Relaxed structures: Al3PAs2

Films of Al3PAs2 with (100) faces were cut to different thicknesses. Each has the bulk's composition, and bare surfaces. Indices refer to the conventional cell of the ordered crystal (I-4m2). On the cubic axes of the simpler crystal in which P and As aren't told apart, (100) is of the type {110}. The in-plane lattice was held at the bulk's, and all atoms relaxed.

The (100) surface of Al3PAs2 (I-4m2), 4.0 Å film, relaxed in r2SCAN (VASP) (doubtful):
12
Lattice="3.9669 0 0 0 16.8061 0 0 0 14.9997" pbc="T T F"
As 0 1.532 6.025
As 0 7.365 6.24
P 0 12.796 6.716
Al 1.983 2.536 6.963
Al 1.983 8.229 7.312
Al 0 5.357 7.521
Al 1.983 13.76 7.479
Al 0 16.632 7.688
Al 0 10.939 8.036
P 1.983 4.393 8.284
As 1.983 15.768 8.759
As 1.983 9.935 8.975

The (100) surface of Al3PAs2 (I-4m2), 4.0 Å film, relaxed in PBE (VASP):
12
Lattice="4.0011 0 0 0 16.9446 0 0 0 14.9997" pbc="T T F"
As 0 1.563 6.012
As 0 7.412 6.226
P 0 12.903 6.661
Al 2.001 2.563 6.997
Al 2.001 8.29 7.323
Al 0 5.394 7.544
Al 2.001 13.866 7.456
Al 0 16.762 7.676
Al 0 11.036 8.003
P 2.001 4.431 8.339
As 2.001 15.885 8.774
As 2.001 10.035 8.988

The (100) surface of Al3PAs2 (I-4m2), 6.0 Å film, relaxed in r2SCAN (VASP):
18
Lattice="3.9669 0 0 0 16.8061 0 0 0 16.9994" pbc="T T F"
As 0 1.444 6.283
As 0 6.932 6.281
P 0 12.623 6.4
Al 1.983 2.658 6.905
Al 1.983 8.158 6.876
Al 1.983 13.752 6.893
Al 0 0.28 8.5
P 1.983 4.397 8.5
Al 0 5.772 8.5
As 1.983 9.992 8.5
Al 0 11.47 8.5
As 1.983 15.604 8.5
Al 1.983 2.658 10.094
Al 1.983 8.158 10.124
Al 1.983 13.752 10.107
P 0 12.623 10.599
As 0 1.444 10.717
As 0 6.932 10.719

The (100) surface of Al3PAs2 (I-4m2), 6.0 Å film, relaxed in PBE (VASP):
18
Lattice="4.0011 0 0 0 16.9446 0 0 0 16.9994" pbc="T T F"
As 0 1.453 6.247
As 0 6.976 6.248
P 0 12.72 6.373
Al 2.001 2.677 6.911
Al 2.001 8.215 6.88
Al 2.001 13.856 6.898
Al 0 0.307 8.5
P 2.001 4.444 8.5
Al 0 5.831 8.5
As 2.001 10.087 8.5
Al 0 11.585 8.5
As 2.001 15.746 8.5
Al 2.001 2.677 10.088
Al 2.001 8.215 10.119
Al 2.001 13.856 10.101
P 0 12.72 10.626
As 0 1.453 10.752
As 0 6.976 10.752

The (100) surface of Al3PAs2 (I-4m2), 8.0 Å film, relaxed in r2SCAN (VASP):
24
Lattice="3.9669 0 0 0 16.8061 0 0 0 18.9992" pbc="T T F"
As 0 1.514 6.275
As 0 6.88 6.321
P 0 12.596 6.353
Al 1.983 13.68 6.936
Al 1.983 8.061 7.01
Al 1.983 2.638 7.06
Al 0 0.184 8.338
Al 0 11.375 8.362
Al 0 5.689 8.47
As 1.983 9.93 8.541
As 1.983 15.54 8.476
P 1.983 4.345 8.646
P 0 12.748 10.353
As 0 1.527 10.458
As 0 7.137 10.524
Al 1.983 14.092 10.529
Al 1.983 2.972 10.638
Al 1.983 8.587 10.661
Al 0 11.041 11.94
Al 0 16.465 11.989
Al 0 5.277 12.063
P 1.983 4.193 12.646
As 1.983 9.917 12.724
As 1.983 15.283 12.678

The (100) surface of Al3PAs2 (I-4m2), 8.0 Å film, relaxed in PBE (VASP):
24
Lattice="4.0011 0 0 0 16.9446 0 0 0 18.9992" pbc="T T F"
As 0 1.532 6.233
As 0 6.921 6.283
P 0 12.694 6.311
Al 2.001 13.781 6.931
Al 2.001 8.11 7.014
Al 2.001 2.654 7.072
Al 0 0.198 8.323
Al 0 11.481 8.344
Al 0 5.739 8.466
As 2.001 10.02 8.537
As 2.001 15.675 8.468
P 2.001 4.389 8.655
P 0 12.862 10.344
As 0 1.548 10.462
As 0 7.203 10.531
Al 2.001 14.211 10.533
Al 2.001 3.009 10.655
Al 2.001 8.671 10.676
Al 0 11.127 11.927
Al 0 16.583 11.985
Al 0 5.309 12.068
P 2.001 4.221 12.689
As 2.001 15.393 12.716
As 2.001 10.005 12.766

The (100) surface of Al3PAs2 (I-4m2), 10.0 Å film, relaxed in r2SCAN (VASP):
30
Lattice="3.9669 0 0 0 16.8061 0 0 0 20.9989" pbc="T T F"
As 0 1.41 6.3
As 0 6.896 6.29
P 0 12.569 6.438
Al 1.983 2.562 7.025
Al 1.983 8.077 6.964
Al 1.983 13.66 6.976
Al 0 0.155 8.421
Al 0 5.671 8.429
P 1.983 4.333 8.542
As 1.983 9.935 8.508
Al 0 11.376 8.474
As 1.983 15.52 8.505
As 0 1.513 10.499
Al 1.983 2.975 10.499
As 0 7.036 10.499
Al 1.983 8.49 10.499
P 0 12.683 10.499
Al 1.983 14.055 10.499
P 1.983 4.333 12.457
As 1.983 9.935 12.491
Al 0 11.376 12.525
As 1.983 15.52 12.493
Al 0 0.155 12.578
Al 0 5.671 12.569
Al 1.983 2.562 13.974
Al 1.983 8.077 14.035
Al 1.983 13.66 14.023
P 0 12.569 14.561
As 0 1.41 14.699
As 0 6.896 14.708

The (100) surface of Al3PAs2 (I-4m2), 10.0 Å film, relaxed in PBE (VASP):
30
Lattice="4.0011 0 0 0 16.9446 0 0 0 20.9989" pbc="T T F"
As 0 6.942 6.24
As 0 1.419 6.25
P 0 12.661 6.397
Al 2.001 2.573 7.025
Al 2.001 8.129 6.957
Al 2.001 13.757 6.967
Al 0 0.167 8.4
Al 0 5.721 8.408
P 2.001 4.377 8.529
As 2.001 10.026 8.492
Al 0 11.483 8.46
As 2.001 15.654 8.489
As 0 1.534 10.499
Al 2.001 3.012 10.499
As 0 7.095 10.499
Al 2.001 8.565 10.499
P 0 12.794 10.499
Al 2.001 14.171 10.499
P 2.001 4.377 12.47
As 2.001 10.026 12.507
Al 0 11.483 12.539
As 2.001 15.654 12.51
Al 0 0.167 12.599
Al 0 5.721 12.591
Al 2.001 2.573 13.974
Al 2.001 8.129 14.042
Al 2.001 13.757 14.032
P 0 12.661 14.602
As 0 1.419 14.749
As 0 6.942 14.759
